Relaxed structures: SnSb2Se2Te2

Biaxial strain was applied to SnSb2Se2Te2 in the (0001) plane. Positive strain is tensile. Indices refer to the conventional cell of the ordered crystal (R-3m). The atoms and the rest of the lattice relaxed, so that the only stress is the imposed one.

SnSb2Se2Te2 (R-3m), relaxed in LDA (CP2K):
{"group": "R-3m", "cell": {"a": 4.196, "c": 37.705}, "sites": [["Sb", "6c", 0, 0, 0.1397], ["Se", "6c", 0, 0, 0.2913], ["Sn", "3a", 0, 0, 0], ["Te", "6c", 0, 0, 0.4271]]}

SnSb2Se2Te2 (R-3m), -1.6% biaxial strain in the (0001) plane, relaxed in r2SCAN (VASP):
{"group": "R-3m", "cell": {"a": 4.189, "c": 39.106}, "sites": [["Sb", "6c", 0, 0, 0.1394], ["Se", "6c", 0, 0, 0.2916], ["Sn", "3a", 0, 0, 0], ["Te", "6c", 0, 0, 0.428]]}

SnSb2Se2Te2 (R-3m), -1.6% biaxial strain in the (0001) plane, relaxed in PBEsol (VASP):
{"group": "R-3m", "cell": {"a": 4.134, "c": 38.934}, "sites": [["Sb", "6c", 0, 0, 0.139], ["Se", "6c", 0, 0, 0.2909], ["Sn", "3a", 0, 0, 0], ["Te", "6c", 0, 0, 0.4268]]}

SnSb2Se2Te2 (R-3m), -1.6% biaxial strain in the (0001) plane, relaxed in LDA (CP2K):
{"group": "R-3m", "cell": {"a": 4.128, "c": 38.586}, "sites": [["Sb", "6c", 0, 0, 0.1394], ["Se", "6c", 0, 0, 0.2916], ["Sn", "3a", 0, 0, 0], ["Te", "6c", 0, 0, 0.4268]]}

SnSb2Se2Te2 (R-3m), -0.8% biaxial strain in the (0001) plane, relaxed in r2SCAN (VASP):
{"group": "R-3m", "cell": {"a": 4.224, "c": 38.68}, "sites": [["Sb", "6c", 0, 0, 0.1396], ["Se", "6c", 0, 0, 0.2914], ["Sn", "3a", 0, 0, 0], ["Te", "6c", 0, 0, 0.4282]]}

SnSb2Se2Te2 (R-3m), -0.8% biaxial strain in the (0001) plane, relaxed in PBEsol (VASP):
{"group": "R-3m", "cell": {"a": 4.167, "c": 38.494}, "sites": [["Sb", "6c", 0, 0, 0.1391], ["Se", "6c", 0, 0, 0.2908], ["Sn", "3a", 0, 0, 0], ["Te", "6c", 0, 0, 0.4269]]}

SnSb2Se2Te2 (R-3m), -0.8% biaxial strain in the (0001) plane, relaxed in LDA (CP2K):
{"group": "R-3m", "cell": {"a": 4.161, "c": 38.128}, "sites": [["Sb", "6c", 0, 0, 0.1396], ["Se", "6c", 0, 0, 0.2914], ["Sn", "3a", 0, 0, 0], ["Te", "6c", 0, 0, 0.427]]}

SnSb2Se2Te2 (R-3m), +0.8% biaxial strain in the (0001) plane, relaxed in r2SCAN (VASP):
{"group": "R-3m", "cell": {"a": 4.292, "c": 37.911}, "sites": [["Sb", "6c", 0, 0, 0.14], ["Se", "6c", 0, 0, 0.2914], ["Sn", "3a", 0, 0, 0], ["Te", "6c", 0, 0, 0.4286]]}

SnSb2Se2Te2 (R-3m), +0.8% biaxial strain in the (0001) plane, relaxed in PBEsol (VASP):
{"group": "R-3m", "cell": {"a": 4.234, "c": 37.686}, "sites": [["Sb", "6c", 0, 0, 0.1395], ["Se", "6c", 0, 0, 0.2906], ["Sn", "3a", 0, 0, 0], ["Te", "6c", 0, 0, 0.4272]]}

SnSb2Se2Te2 (R-3m), +0.8% biaxial strain in the (0001) plane, relaxed in LDA (CP2K):
{"group": "R-3m", "cell": {"a": 4.229, "c": 37.322}, "sites": [["Sb", "6c", 0, 0, 0.1398], ["Se", "6c", 0, 0, 0.2913], ["Sn", "3a", 0, 0, 0], ["Te", "6c", 0, 0, 0.4272]]}

SnSb2Se2Te2 (R-3m), +1.6% biaxial strain in the (0001) plane, relaxed in r2SCAN (VASP):
{"group": "R-3m", "cell": {"a": 4.326, "c": 37.541}, "sites": [["Sb", "6c", 0, 0, 0.14], ["Se", "6c", 0, 0, 0.2914], ["Sn", "3a", 0, 0, 0], ["Te", "6c", 0, 0, 0.4286]]}

SnSb2Se2Te2 (R-3m), +1.6% biaxial strain in the (0001) plane, relaxed in PBEsol (VASP):
{"group": "R-3m", "cell": {"a": 4.268, "c": 37.248}, "sites": [["Sb", "6c", 0, 0, 0.1396], ["Se", "6c", 0, 0, 0.2906], ["Sn", "3a", 0, 0, 0], ["Te", "6c", 0, 0, 0.4274]]}

SnSb2Se2Te2 (R-3m), +1.6% biaxial strain in the (0001) plane, relaxed in LDA (CP2K):
{"group": "R-3m", "cell": {"a": 4.262, "c": 36.925}, "sites": [["Sb", "6c", 0, 0, 0.1399], ["Se", "6c", 0, 0, 0.2913], ["Sn", "3a", 0, 0, 0], ["Te", "6c", 0, 0, 0.4273]]}

SnSb2Se2Te2 (R-3m), +1.6% biaxial strain in the (0001) plane, other dimensions held, relaxed in r2SCAN (VASP):
{"group": "R-3m", "cell": {"a": 4.326, "c": 38.289}, "sites": [["Sb", "6c", 0, 0, 0.1394], ["Se", "6c", 0, 0, 0.2914], ["Sn", "3a", 0, 0, 0], ["Te", "6c", 0, 0, 0.4286]]}

SnSb2Se2Te2 (R-3m), +1.6% biaxial strain in the (0001) plane, other dimensions held, relaxed in PBEsol (VASP):
{"group": "R-3m", "cell": {"a": 4.268, "c": 38.075}, "sites": [["Sb", "6c", 0, 0, 0.1389], ["Se", "6c", 0, 0, 0.2906], ["Sn", "3a", 0, 0, 0], ["Te", "6c", 0, 0, 0.4273]]}

SnSb2Se2Te2 (R-3m), +1.6% biaxial strain in the (0001) plane, other dimensions held, relaxed in LDA (CP2K):
{"group": "R-3m", "cell": {"a": 4.262, "c": 37.712}, "sites": [["Sb", "6c", 0, 0, 0.1393], ["Se", "6c", 0, 0, 0.2913], ["Sn", "3a", 0, 0, 0], ["Te", "6c", 0, 0, 0.4273]]}
